Relaxed structures: Pt3Ag

In Pt3Ag, every Ag atom was replaced by Rh or Pd. Each began in the structure of Pt3Ag, and the atoms and the lattice relaxed within its symmetry.

Pt3Ag (Pm-3m), relaxed in optB86b-vdW (VASP):
{"group": "Pm-3m", "cell": {"a": 3.971}, "sites": [["Ag", "1a", 0, 0, 0], ["Pt", "3c", 0, 0.5, 0.5]]}

Pt3Ag (Pm-3m), relaxed in BEEF-vdW (VASP):
{"group": "Pm-3m", "cell": {"a": 4.03}, "sites": [["Ag", "1a", 0, 0, 0], ["Pt", "3c", 0, 0.5, 0.5]]}

Pt3Rh (Pm-3m), relaxed in optB86b-vdW (VASP):
{"group": "Pm-3m", "cell": {"a": 3.913}, "sites": [["Pt", "3c", 0, 0.5, 0.5], ["Rh", "1a", 0, 0, 0]]}

Pt3Rh (Pm-3m), relaxed in BEEF-vdW (VASP):
{"group": "Pm-3m", "cell": {"a": 3.959}, "sites": [["Pt", "3c", 0, 0.5, 0.5], ["Rh", "1a", 0, 0, 0]]}

Pt3Rh (Pm-3m), relaxed in r2SCAN+SOC (our DFT code):
{"group": "Pm-3m", "cell": {"a": 3.906}, "sites": [["Pt", "3c", 0, 0.5, 0.5], ["Rh", "1a", 0, 0, 0]]}

Pt3Pd (Pm-3m), relaxed in optB86b-vdW (VASP):
{"group": "Pm-3m", "cell": {"a": 3.934}, "sites": [["Pd", "1a", 0, 0, 0], ["Pt", "3c", 0, 0.5, 0.5]]}

Pt3Pd (Pm-3m), relaxed in BEEF-vdW (VASP):
{"group": "Pm-3m", "cell": {"a": 3.987}, "sites": [["Pd", "1a", 0, 0, 0], ["Pt", "3c", 0, 0.5, 0.5]]}

Pt3Pd (Pm-3m), relaxed in r2SCAN+SOC (our DFT code):
{"group": "Pm-3m", "cell": {"a": 3.929}, "sites": [["Pd", "1a", 0, 0, 0], ["Pt", "3c", 0, 0.5, 0.5]]}

Pt3Pd (Pm-3m), relaxed in HSE06 (our DFT code):
{"group": "Pm-3m", "cell": {"a": 3.914}, "sites": [["Pd", "1a", 0, 0, 0], ["Pt", "3c", 0, 0.5, 0.5]]}

Pt3Pd (Pm-3m), held on the lattice of Pt3Ag, relaxed in r2SCAN (our DFT code):
{"group": "Pm-3m", "cell": {"a": 3.967}, "sites": [["Pd", "1a", 0, 0, 0], ["Pt", "3c", 0, 0.5, 0.5]]}

Pt3Pd (Pm-3m), held on the lattice of Pt3Ag, relaxed in PBEsol (our DFT code):
{"group": "Pm-3m", "cell": {"a": 3.94}, "sites": [["Pd", "1a", 0, 0, 0], ["Pt", "3c", 0, 0.5, 0.5]]}

Pt3Pd (Pm-3m), held on the lattice of Pt3Ag, relaxed in optB86b-vdW (VASP):
{"group": "Pm-3m", "cell": {"a": 3.971}, "sites": [["Pd", "1a", 0, 0, 0], ["Pt", "3c", 0, 0.5, 0.5]]}

Pt3Pd (Pm-3m), held on the lattice of Pt3Ag, relaxed in BEEF-vdW (VASP):
{"group": "Pm-3m", "cell": {"a": 4.03}, "sites": [["Pd", "1a", 0, 0, 0], ["Pt", "3c", 0, 0.5, 0.5]]}

Pt3Pd (Pm-3m), held on the lattice of Pt3Ag, relaxed in r2SCAN+SOC (our DFT code):
{"group": "Pm-3m", "cell": {"a": 3.967}, "sites": [["Pd", "1a", 0, 0, 0], ["Pt", "3c", 0, 0.5, 0.5]]}

Pt3Pd (Pm-3m), held on the lattice of Pt3Ag, relaxed in HSE06 (our DFT code):
{"group": "Pm-3m", "cell": {"a": 3.959}, "sites": [["Pd", "1a", 0, 0, 0], ["Pt", "3c", 0, 0.5, 0.5]]}
